Relaxed structures: Ba5Nb4O15

In Ba5Nb4O15, a fraction x of the Ba atoms was replaced by Sr. Every composition used one cell of 24 atoms with 5 of these sites, and the atoms and the lattice relaxed.

Ba5Nb4O15 (P-3m1), relaxed in HSE06 (VASP):
{"group": "P-3m1", "cell": {"a": 5.788, "c": 11.807}, "sites": [["Ba", "1a", 0, 0, 0], ["Ba", "2d", "1/3", "2/3", 0.2082], ["Ba", "2d", "1/3", "2/3", 0.5696], ["Nb", "2c", 0, 0, 0.3156], ["Nb", "2d", "1/3", "2/3", 0.8953], ["O", "3e", 0, 0.5, 0], ["O", "6i", 0.1628, 0.3257, 0.3858], ["O", "6i", 0.17, 0.34, 0.8091]]}

Ba5Nb4O15 (P-3m1), relaxed in PBEsol (VASP):
{"group": "P-3m1", "cell": {"a": 5.766, "c": 11.716}, "sites": [["Ba", "1a", 0, 0, 0], ["Ba", "2d", "1/3", "2/3", 0.2099], ["Ba", "2d", "1/3", "2/3", 0.5703], ["Nb", "2c", 0, 0, 0.3171], ["Nb", "2d", "1/3", "2/3", 0.8949], ["O", "3e", 0, 0.5, 0], ["O", "6i", 0.1649, 0.3298, 0.3882], ["O", "6i", 0.1685, 0.3369, 0.8076]]}

Ba3Sr2Nb4O15 (P3m1), relaxed in PBEsol (VASP):
{"group": "P3m1", "cell": {"a": 5.718, "c": 11.614}, "sites": [["Ba", "1b", "1/3", "2/3", 0.2093], ["Ba", "1c", "2/3", "1/3", 0.4293], ["Ba", "1c", "2/3", "1/3", 0.7891], ["Nb", "1a", 0, 0, 0.3188], ["Nb", "1a", 0, 0, 0.6813], ["Nb", "1b", "1/3", "2/3", 0.8944], ["Nb", "1c", "2/3", "1/3", 0.1044], ["O", "3d", 0.0001, 0.5001, 0.001], ["O", "3d", 0.1659, 0.3318, 0.8095], ["O", "3d", 0.1661, 0.3322, 0.3918], ["O", "3d", 0.3324, 0.1662, 0.61], ["O", "3d", 0.3325, 0.1663, 0.1925], ["Sr", "1a", 0, 0, 0.0002], ["Sr", "1b", "1/3", "2/3", 0.559]]}

Ba3Sr2Nb4O15 (P3m1), relaxed in r2SCAN (VASP):
{"group": "P3m1", "cell": {"a": 5.757, "c": 11.702}, "sites": [["Ba", "1b", "1/3", "2/3", 0.2082], ["Ba", "1c", "2/3", "1/3", 0.4291], ["Ba", "1c", "2/3", "1/3", 0.7901], ["Nb", "1a", 0, 0, 0.3186], ["Nb", "1a", 0, 0, 0.6815], ["Nb", "1b", "1/3", "2/3", 0.8943], ["Nb", "1c", "2/3", "1/3", 0.1043], ["O", "3d", 0.1649, 0.3297, 0.391], ["O", "3d", 0.1669, 0.3337, 0.8101], ["O", "3d", 0.3298, 0.1649, 0.6107], ["O", "3d", 0.3342, 0.1671, 0.1919], ["O", "3d", 0.5, 0.0001, 0.001], ["Sr", "1a", 0, 0, 0.0004], ["Sr", "1b", "1/3", "2/3", 0.559]]}

Ba2Sr3Nb4O15 (P3m1), unstable to distortion according to a learned potential, relaxed in PBEsol (VASP):
{"group": "P3m1", "cell": {"a": 5.694, "c": 11.554}, "sites": [["Ba", "1a", 0, 0, 0.0004], ["Ba", "1c", "2/3", "1/3", 0.4276], ["Nb", "1a", 0, 0, 0.319], ["Nb", "1a", 0, 0, 0.6812], ["Nb", "1b", "1/3", "2/3", 0.8935], ["Nb", "1c", "2/3", "1/3", 0.1051], ["O", "3d", 0.0004, 0.5002, 0.001], ["O", "3d", 0.1672, 0.3343, 0.8059], ["O", "3d", 0.1683, 0.3366, 0.3906], ["O", "3d", 0.3348, 0.1674, 0.1958], ["O", "3d", 0.3369, 0.1685, 0.6114], ["Sr", "1b", "1/3", "2/3", 0.2186], ["Sr", "1b", "1/3", "2/3", 0.5618], ["Sr", "1c", "2/3", "1/3", 0.7789]]}

Ba2Sr3Nb4O15 (P3m1), unstable to distortion according to a learned potential, relaxed in r2SCAN (VASP):
{"group": "P3m1", "cell": {"a": 5.73, "c": 11.633}, "sites": [["Ba", "1a", 0, 0, 0.0005], ["Ba", "1c", "2/3", "1/3", 0.4276], ["Nb", "1a", 0, 0, 0.3187], ["Nb", "1a", 0, 0, 0.6815], ["Nb", "1b", "1/3", "2/3", 0.8934], ["Nb", "1c", "2/3", "1/3", 0.1051], ["O", "3d", 0.0002, 0.5001, 0.001], ["O", "3d", 0.1672, 0.3345, 0.3897], ["O", "3d", 0.1682, 0.3363, 0.8062], ["O", "3d", 0.3347, 0.1673, 0.6123], ["O", "3d", 0.3365, 0.1683, 0.1953], ["Sr", "1b", "1/3", "2/3", 0.2172], ["Sr", "1b", "1/3", "2/3", 0.5621], ["Sr", "1c", "2/3", "1/3", 0.7803]]}

BaSr4Nb4O15 (P3m1), unstable to distortion according to a learned potential, relaxed in PBEsol (VASP):
{"group": "P3m1", "cell": {"a": 5.664, "c": 11.54}, "sites": [["Ba", "1a", 0, 0, 0.4281], ["Nb", "1a", 0, 0, 0.104], ["Nb", "1b", "1/3", "2/3", 0.3174], ["Nb", "1b", "1/3", "2/3", 0.6828], ["Nb", "1c", "2/3", "1/3", 0.8948], ["O", "3d", 0.0033, 0.5017, 0.809], ["O", "3d", 0.1644, 0.3288, 0.6123], ["O", "3d", 0.168, 0.336, 0.1928], ["O", "3d", 0.3339, 0.1669, 0.0011], ["O", "3d", 0.5021, 0.0042, 0.3897], ["Sr", "1a", 0, 0, 0.781], ["Sr", "1b", "1/3", "2/3", 0.0002], ["Sr", "1c", "2/3", "1/3", 0.2165], ["Sr", "1c", "2/3", "1/3", 0.5609]]}

BaSr4Nb4O15 (P3m1), unstable to distortion according to a learned potential, relaxed in r2SCAN (VASP):
{"group": "P3m1", "cell": {"a": 5.696, "c": 11.617}, "sites": [["Ba", "1a", 0, 0, 0.4282], ["Nb", "1a", 0, 0, 0.1038], ["Nb", "1b", "1/3", "2/3", 0.3169], ["Nb", "1b", "1/3", "2/3", 0.6833], ["Nb", "1c", "2/3", "1/3", 0.8948], ["O", "3d", 0.0017, 0.5009, 0.8096], ["O", "3d", 0.1654, 0.3309, 0.6133], ["O", "3d", 0.1673, 0.3346, 0.1921], ["O", "3d", 0.3337, 0.1668, 0.001], ["O", "3d", 0.5011, 0.0022, 0.3886], ["Sr", "1a", 0, 0, 0.7825], ["Sr", "1b", "1/3", "2/3", 0.0004], ["Sr", "1c", "2/3", "1/3", 0.2151], ["Sr", "1c", "2/3", "1/3", 0.561]]}

Sr5Nb4O15 (P-3m1), unstable to distortion according to a learned potential, relaxed in PBEsol (VASP):
{"group": "P-3m1", "cell": {"a": 5.64, "c": 11.443}, "sites": [["Nb", "2c", 0, 0, 0.321], ["Nb", "2d", "1/3", "2/3", 0.894], ["O", "3e", 0, 0.5, 0], ["O", "6i", 0.165, 0.3299, 0.8058], ["O", "6i", 0.1698, 0.3397, 0.3925], ["Sr", "1a", 0, 0, 0], ["Sr", "2d", "1/3", "2/3", 0.2194], ["Sr", "2d", "1/3", "2/3", 0.5631]]}

Sr5Nb4O15 (P-3m1), unstable to distortion according to a learned potential, relaxed in r2SCAN (VASP):
{"group": "P-3m1", "cell": {"a": 5.67, "c": 11.51}, "sites": [["Nb", "2c", 0, 0, 0.3208], ["Nb", "2d", "1/3", "2/3", 0.894], ["O", "3e", 0, 0.5, 0], ["O", "6i", 0.1657, 0.3314, 0.8062], ["O", "6i", 0.1689, 0.3378, 0.3917], ["Sr", "1a", 0, 0, 0], ["Sr", "2d", "1/3", "2/3", 0.2181], ["Sr", "2d", "1/3", "2/3", 0.5632]]}
